Crystal record: HfPt5 (F-43m)

HfPt5 was modelled from HfNi5 (F-43m) by replacing Ni by Pt.

Structure relaxed by PBE in the program VASP. Also run on that structure: LAK (VASP). Relaxed separately: the machine-learned potential SevenNet-0.

Computing times, on virtual CPUs of a shared server
Method | k-points | One run
PBE (VASP) | 10×10×10 | 88 s on 1 CPU
LAK (VASP) | 10×10×10 | 4.5 min on 2 CPUs
SevenNet-0 | n/a | under 1 s on 1 CPU
One run is the wall time to compute the 6-atom cell from scratch, at fixed geometry with those k-points, plus any analysis of its bands, orbitals and charges, which differs between methods.

A machine-learned potential finds that this structure, once disturbed, distorts and gains at least 48 meV per atom. The density of states is a broadened average over interpolated bands, and can be 20% or more from the value at the Fermi level itself.

The crystal is cubic (F-43m). Its primitive cell in fractional coordinates:
a, b, c = 5.233, 5.233, 5.233 Å; α, β, γ = 60°, 60°, 60°
Pt 0.1247 0.626 0.1247
Pt 0.1247 0.1247 0.626
Pt 0.75 0.75 0.75
Pt 0.626 0.1247 0.1247
Pt 0.1247 0.1247 0.1247
Hf 0.5 0.5 0.5

At 0 K, SevenNet-0 finds it unstable, with imaginary vibration at the zone centre (down to 70i cm⁻¹).

Formation energy (eV/atom): PBE gives −0.522, SevenNet-0 gives −0.552
Volume per atom (Å³): PBE gives 16.89, SevenNet-0 gives 16.86
Density of states at E_F (states/eV per atom): PBE gives 0.56, LAK gives 0.48

It has no band gap in PBE, and the states at the Fermi level are mainly Pt d.